Relaxed structures: Sr2Sb2O7

In Sr2Sb2O7, one O atom in 28 (site 2 of 3) was replaced by N or F. All runs used one cell of 44 atoms, in which the atoms and the lattice relaxed.

Sr2Sb2O7 (Imma), relaxed in r2SCAN:
{"group": "Imma", "cell": {"a": 7.483, "b": 10.4, "c": 7.714}, "sites": [["O", "4e", 0, 0.25, 0.1533], ["O", "8h", 0, 0.0912, 0.7181], ["O", "16j", 0.203, 0.1188, 0.4305], ["Sb", "4b", 0, 0, 0.5], ["Sb", "4c", 0.25, 0.25, 0.25], ["Sr", "4a", 0, 0, 0], ["Sr", "4d", 0.25, 0.25, 0.75]]}

Sr2Sb2O7 (Imma), relaxed in PBEsol:
{"group": "Imma", "cell": {"a": 7.49, "b": 10.397, "c": 7.699}, "sites": [["O", "4e", 0, 0.25, 0.1513], ["O", "8h", 0, 0.092, 0.7195], ["O", "16j", 0.2053, 0.1187, 0.4328], ["Sb", "4b", 0, 0, 0.5], ["Sb", "4c", 0.25, 0.25, 0.25], ["Sr", "4a", 0, 0, 0], ["Sr", "4d", 0.25, 0.25, 0.75]]}

Sr2Sb2O7 (Imma), relaxed in r2SCAN+rVV10:
{"group": "Imma", "cell": {"a": 7.464, "b": 10.369, "c": 7.688}, "sites": [["O", "4e", 0, 0.25, 0.1525], ["O", "8h", 0, 0.0914, 0.7185], ["O", "16j", 0.2032, 0.1188, 0.4308], ["Sb", "4b", 0, 0, 0.5], ["Sb", "4c", 0.25, 0.25, 0.25], ["Sr", "4a", 0, 0, 0], ["Sr", "4d", 0.25, 0.25, 0.75]]}

N substituting for O (site 2 of 3) in Sr2Sb2O7 (Imma), 1 in 28, spin-polarized, relaxed in r2SCAN:
44
Lattice="7.4922 0 0 0 0.0067 -7.7252 0 10.4266 -0.0091" pbc="T T T"
Sb 3.746 5.225 -7.716
O 2.222 1.264 -7.214
O 5.271 1.264 -7.214
O 2.222 3.995 -7.165
O 5.27 3.995 -7.165
O 0 2.627 -6.531
O 3.746 9.525 -6.064
O 3.746 6.183 -6.038
Sr 1.91 7.867 -5.857
Sr 5.582 7.867 -5.857
Sb 1.875 2.605 -5.792
Sb 5.618 2.605 -5.792
N 0 6.19 -5.553
O 0 9.462 -5.568
O 3.746 2.586 -5.056
O 1.523 1.21 -4.427
O 5.969 1.21 -4.427
O 1.531 3.926 -4.356
O 5.961 3.926 -4.356
Sr 3.746 5.226 -3.861
Sb 0 10.414 -3.884
Sr 3.746 10.42 -3.87
Sb 0 5.174 -3.834
O 1.513 6.439 -3.298
O 5.979 6.439 -3.298
O 1.52 9.18 -3.34
O 5.972 9.18 -3.34
O 3.746 7.825 -2.684
O 0 0.947 -2.195
O 0 4.241 -2.149
Sr 1.878 2.601 -1.936
Sr 5.615 2.601 -1.936
Sb 1.873 7.824 -1.938
Sb 5.62 7.824 -1.938
O 3.746 0.962 -1.701
O 3.746 4.267 -1.673
O 0 7.838 -1.184
O 2.231 9.201 -0.554
O 5.261 9.201 -0.554
O 2.232 6.467 -0.533
O 5.261 6.467 -0.533
Sr 0 0.006 -0.009
Sb 3.746 0.024 -0.017
Sr 0 5.225 -0.022

N substituting for O (site 2 of 3) in Sr2Sb2O7 (Imma), 1 in 28, spin-polarized, relaxed in PBEsol:
44
Lattice="7.5 0 0 0 0.0069 -7.7041 0 10.4266 -0.0093" pbc="T T T"
Sb 3.75 5.224 -7.697
O 2.206 1.262 -7.211
O 5.294 1.262 -7.211
O 2.208 3.994 -7.165
O 5.292 3.994 -7.165
O 0 2.628 -6.528
O 3.75 6.19 -6.012
O 3.75 9.515 -6.035
Sb 1.877 2.604 -5.775
Sb 5.623 2.604 -5.775
Sr 1.909 7.864 -5.836
Sr 5.591 7.864 -5.836
O 0 9.454 -5.563
N 0 6.2 -5.549
O 3.75 2.583 -5.027
O 1.541 1.209 -4.396
O 5.959 1.209 -4.396
O 1.552 3.924 -4.323
O 5.948 3.924 -4.323
Sr 3.75 5.226 -3.852
Sb 0 10.416 -3.871
Sr 3.75 10.421 -3.86
Sb 0 5.175 -3.834
O 1.532 6.444 -3.315
O 5.968 6.444 -3.315
O 1.539 9.185 -3.347
O 5.961 9.185 -3.347
O 3.75 7.826 -2.693
O 0 0.959 -2.175
O 0 4.244 -2.133
Sr 1.879 2.602 -1.929
Sr 5.621 2.602 -1.929
Sb 1.874 7.824 -1.934
Sb 5.626 7.824 -1.934
O 3.75 0.972 -1.706
O 3.75 4.258 -1.683
O 0 7.84 -1.166
O 2.216 6.463 -0.518
O 5.284 6.463 -0.518
O 2.217 9.2 -0.534
O 5.283 9.2 -0.534
Sr 0 0.003 -0.009
Sb 3.75 0.022 -0.016
Sr 0 5.224 -0.015

N substituting for O (site 2 of 3) in Sr2Sb2O7 (Imma), 1 in 28, spin-polarized, relaxed in r2SCAN+rVV10:
44
Lattice="7.4734 0 0 0 0.0069 -7.6984 0 10.3963 -0.0094" pbc="T T T"
Sb 3.737 5.21 -7.691
O 2.214 1.26 -7.192
O 5.259 1.26 -7.192
O 2.216 3.984 -7.144
O 5.258 3.984 -7.144
O 0 2.62 -6.514
O 3.737 6.167 -6.014
O 3.737 9.497 -6.039
Sb 1.87 2.597 -5.772
Sb 5.603 2.597 -5.772
Sr 1.905 7.844 -5.829
Sr 5.568 7.844 -5.829
O 0 9.433 -5.552
N 0 6.175 -5.54
O 3.737 2.579 -5.034
O 1.521 1.207 -4.409
O 5.953 1.207 -4.409
O 1.529 3.914 -4.338
O 5.945 3.914 -4.338
Sb 0 10.385 -3.87
Sr 3.737 10.391 -3.856
Sb 0 5.159 -3.823
Sr 3.737 5.208 -3.849
O 1.51 6.422 -3.293
O 5.963 6.422 -3.293
O 1.518 9.154 -3.331
O 5.956 9.154 -3.331
O 3.737 7.802 -2.682
O 0 0.947 -2.183
O 0 4.23 -2.139
Sr 1.872 2.594 -1.928
Sr 5.601 2.594 -1.928
Sb 1.868 7.801 -1.932
Sb 5.605 7.801 -1.932
O 3.737 0.963 -1.698
O 3.737 4.252 -1.672
O 0 7.815 -1.176
O 2.225 9.174 -0.55
O 5.249 9.174 -0.55
O 2.225 6.447 -0.531
O 5.249 6.447 -0.531
Sr 0 0.004 -0.009
Sb 3.737 0.023 -0.017
Sr 0 5.21 -0.021

N substituting for O (site 2 of 3) in Sr2Sb2O7 (Imma), 1 in 28, spin-polarized, relaxed in HSE06:
44
Lattice="7.4712 0 0 0 0.0067 -7.7193 0 10.4095 -0.009" pbc="T T T"
Sb 3.736 5.216 -7.708
O 2.22 1.265 -7.203
O 5.251 1.265 -7.203
O 2.219 3.992 -7.15
O 5.252 3.992 -7.15
O 0 2.623 -6.513
O 3.736 9.508 -6.066
O 3.736 6.173 -6.035
Sr 1.905 7.854 -5.868
Sr 5.567 7.854 -5.868
Sb 1.869 2.601 -5.787
Sb 5.602 2.601 -5.787
O 0 9.447 -5.563
N 0 6.176 -5.541
O 3.736 2.582 -5.064
O 1.515 1.207 -4.431
O 5.956 1.207 -4.431
O 1.522 3.92 -4.358
O 5.949 3.92 -4.358
Sr 3.736 5.223 -3.855
Sb 0 10.395 -3.883
Sr 3.736 10.4 -3.87
Sb 0 5.165 -3.824
O 1.505 6.424 -3.28
O 5.966 6.424 -3.28
O 1.511 9.163 -3.332
O 5.96 9.163 -3.332
O 3.736 7.811 -2.667
O 0 0.943 -2.199
O 0 4.229 -2.149
Sr 1.873 2.595 -1.94
Sr 5.598 2.595 -1.94
Sb 1.867 7.811 -1.936
Sb 5.604 7.811 -1.936
O 3.736 0.958 -1.699
O 3.736 4.262 -1.666
O 0 7.826 -1.192
O 2.228 9.187 -0.56
O 5.243 9.187 -0.56
O 2.23 6.459 -0.534
O 5.241 6.459 -0.534
Sr 0 0.011 -0.01
Sb 3.736 0.026 -0.018
Sr 0 5.217 -0.027

F substituting for O (site 2 of 3) in Sr2Sb2O7 (Imma), 1 in 28, relaxed in r2SCAN:
44
Lattice="7.5032 0 0 0 0.0117 -7.7492 0 10.4777 -0.0157" pbc="T T T"
Sb 3.752 10.481 -7.764
Sr 0 5.209 -7.731
O 2.232 1.243 -7.222
O 5.271 1.243 -7.222
O 2.235 4 -7.22
O 5.269 4 -7.22
O 0 2.625 -6.578
O 3.752 6.224 -6.082
O 3.752 9.556 -6.06
Sb 1.877 2.613 -5.824
Sb 5.626 2.613 -5.824
Sr 1.919 7.935 -5.833
Sr 5.584 7.935 -5.833
F 0 6.423 -5.72
O 0 9.525 -5.578
O 3.752 2.633 -5.068
O 1.506 4.038 -4.472
O 5.997 4.038 -4.472
O 1.512 1.261 -4.41
O 5.991 1.261 -4.41
Sb 0 0.009 -3.868
Sr 3.752 0.036 -3.872
Sr 3.752 5.241 -3.897
Sb 0 5.163 -3.726
O 1.488 6.497 -3.377
O 6.015 6.497 -3.377
O 1.529 9.251 -3.349
O 5.974 9.251 -3.349
O 3.752 7.831 -2.711
O 0 0.951 -2.171
O 0 4.177 -2.082
Sb 1.877 7.866 -1.953
Sb 5.626 7.866 -1.953
Sr 1.894 2.575 -1.877
Sr 5.609 2.575 -1.877
O 3.752 0.933 -1.687
O 3.752 4.271 -1.712
O 0 7.867 -1.211
O 2.216 6.462 -0.567
O 5.288 6.462 -0.567
O 2.242 9.217 -0.532
O 5.262 9.217 -0.532
Sb 3.752 5.239 -0.022
Sr 0 10.456 -0.019

F substituting for O (site 2 of 3) in Sr2Sb2O7 (Imma), 1 in 28, relaxed in PBEsol:
44
Lattice="7.5055 0 0 0 0.0137 -7.7356 0 10.4736 -0.0185" pbc="T T T"
Sb 3.753 10.478 -7.753
Sr 0 5.207 -7.717
O 2.215 1.242 -7.226
O 5.29 1.242 -7.226
O 2.219 4.001 -7.226
O 5.287 4.001 -7.226
O 0 2.629 -6.584
O 3.753 6.234 -6.062
O 3.753 9.545 -6.04
Sb 1.877 2.615 -5.814
Sb 5.629 2.615 -5.814
Sr 1.92 7.934 -5.83
Sr 5.585 7.934 -5.83
F 0 6.417 -5.707
O 0 9.516 -5.583
O 3.753 2.642 -5.042
O 1.52 4.048 -4.453
O 5.985 4.048 -4.453
O 1.529 1.265 -4.382
O 5.977 1.265 -4.382
Sb 0 0.01 -3.861
Sr 3.753 0.042 -3.868
Sr 3.753 5.242 -3.893
Sb 0 5.162 -3.717
O 1.5 6.492 -3.392
O 6.005 6.492 -3.392
O 1.549 9.248 -3.365
O 5.957 9.248 -3.365
O 3.753 7.815 -2.726
O 0 0.958 -2.154
O 0 4.167 -2.068
Sb 1.877 7.862 -1.953
Sb 5.629 7.862 -1.953
Sr 1.895 2.574 -1.867
Sr 5.611 2.574 -1.867
O 3.753 0.941 -1.695
O 3.753 4.261 -1.723
O 0 7.868 -1.196
O 2.196 6.457 -0.552
O 5.309 6.457 -0.552
O 2.227 9.212 -0.515
O 5.279 9.212 -0.515
Sb 3.753 5.237 -0.025
Sr 0 10.449 -0.022

F substituting for O (site 2 of 3) in Sr2Sb2O7 (Imma), 1 in 28, relaxed in r2SCAN+rVV10:
44
Lattice="7.4845 0 0 0 0.0109 -7.721 0 10.4467 -0.0146" pbc="T T T"
Sr 0 5.191 -7.699
Sb 3.742 10.449 -7.735
O 2.225 1.238 -7.198
O 5.26 1.238 -7.198
O 2.228 3.987 -7.197
O 5.257 3.987 -7.197
O 0 2.616 -6.559
O 3.742 6.208 -6.057
O 3.742 9.525 -6.032
Sb 1.873 2.605 -5.803
Sb 5.612 2.605 -5.803
Sr 1.915 7.909 -5.809
Sr 5.569 7.909 -5.809
F 0 6.397 -5.69
O 0 9.493 -5.559
O 3.742 2.626 -5.042
O 1.504 4.027 -4.453
O 5.981 4.027 -4.453
O 1.509 1.258 -4.389
O 5.975 1.258 -4.389
Sb 0 0.008 -3.853
Sr 3.742 0.035 -3.858
Sr 3.742 5.226 -3.884
Sb 0 5.151 -3.715
O 1.487 6.481 -3.371
O 5.997 6.481 -3.371
O 1.527 9.225 -3.337
O 5.958 9.225 -3.337
O 3.742 7.809 -2.706
O 0 0.951 -2.158
O 0 4.165 -2.072
Sr 1.889 2.568 -1.877
Sr 5.595 2.568 -1.877
Sb 1.872 7.842 -1.945
Sb 5.612 7.842 -1.945
O 3.742 0.932 -1.684
O 3.742 4.257 -1.711
O 0 7.841 -1.2
O 2.207 6.441 -0.562
O 5.277 6.441 -0.562
O 2.234 9.188 -0.525
O 5.25 9.188 -0.525
Sb 3.742 5.222 -0.022
Sr 0 10.426 -0.016

F substituting for O (site 2 of 3) in Sr2Sb2O7 (Imma), 1 in 28, relaxed in HSE06:
44
Lattice="7.483 0 0 0 0.0135 -7.746 0 10.4651 -0.0181" pbc="T T T"
Sr 0 5.207 -7.734
O 2.231 1.246 -7.214
O 5.252 1.246 -7.214
O 2.232 3.999 -7.211
O 5.251 3.999 -7.211
O 0 2.622 -6.565
O 3.741 6.218 -6.083
O 3.741 9.547 -6.064
Sb 1.871 2.613 -5.823
Sb 5.612 2.613 -5.823
Sr 1.915 7.93 -5.84
Sr 5.568 7.93 -5.84
F 0 6.411 -5.719
O 0 9.515 -5.577
O 3.741 2.636 -5.08
O 1.491 4.037 -4.478
O 5.992 4.037 -4.478
O 1.505 1.259 -4.418
O 5.978 1.259 -4.418
Sb 0 0.009 -3.868
Sr 3.741 0.037 -3.871
Sr 3.741 5.234 -3.897
Sb 0 5.154 -3.721
O 1.476 6.484 -3.366
O 6.007 6.484 -3.366
O 1.52 9.238 -3.344
O 5.963 9.238 -3.344
O 3.741 7.821 -2.698
O 0 0.95 -2.174
O 0 4.17 -2.084
Sb 1.871 7.857 -1.954
Sb 5.612 7.857 -1.954
Sr 1.89 2.569 -1.866
Sr 5.593 2.569 -1.866
O 3.741 0.931 -1.684
O 3.741 4.267 -1.707
O 0 7.858 -1.224
O 2.215 6.457 -0.573
O 5.268 6.457 -0.573
O 2.239 9.207 -0.541
O 5.244 9.207 -0.541
Sb 3.741 5.233 -0.022
Sr 0 10.445 -0.022
Sb 3.741 10.457 -0.018
